Relaxed structures: AuVO2

A uniaxial stress strained AuVO2 along [0001]. Positive strain is tensile. Indices refer to the conventional cell of the ordered crystal (R-3m). The atoms and the rest of the lattice relaxed, so that the only stress is the imposed one.

AuVO2 (R-3m), spin-polarized, unstable to distortion according to a learned potential, relaxed in PBE+D3(BJ) (VASP) (doubtful):
{"group": "R-3m", "cell": {"a": 2.812, "c": 23.323}, "sites": [["Au", "3a", 0, 0, 0], ["O", "6c", 0, 0, 0.1219], ["V", "3b", 0, 0, 0.5]]}

AuVO2 (R-3m), +0.75% uniaxial strain along [0001], spin-polarized, relaxed in PBE+D3(BJ) (VASP) (doubtful):
{"group": "R-3m", "cell": {"a": 2.812, "c": 23.498}, "sites": [["Au", "3a", 0, 0, 0], ["O", "6c", 0, 0, 0.1222], ["V", "3b", 0, 0, 0.5]]}

AuVO2 (R-3m), +1.5% uniaxial strain along [0001], spin-polarized, relaxed in PBE+D3(BJ) (VASP) (doubtful):
{"group": "R-3m", "cell": {"a": 2.811, "c": 23.673}, "sites": [["Au", "3a", 0, 0, 0], ["O", "6c", 0, 0, 0.1225], ["V", "3b", 0, 0, 0.5]]}

AuVO2 (R-3m), +2.25% uniaxial strain along [0001], spin-polarized, relaxed in PBE+D3(BJ) (VASP) (doubtful):
{"group": "R-3m", "cell": {"a": 2.81, "c": 23.848}, "sites": [["Au", "3a", 0, 0, 0], ["O", "6c", 0, 0, 0.1228], ["V", "3b", 0, 0, 0.5]]}

AuVO2 (R-3m), +2.25% uniaxial strain along [0001], other dimensions held, spin-polarized, relaxed in PBE+D3(BJ) (VASP) (doubtful):
{"group": "R-3m", "cell": {"a": 2.812, "c": 23.848}, "sites": [["Au", "3a", 0, 0, 0], ["O", "6c", 0, 0, 0.1229], ["V", "3b", 0, 0, 0.5]]}
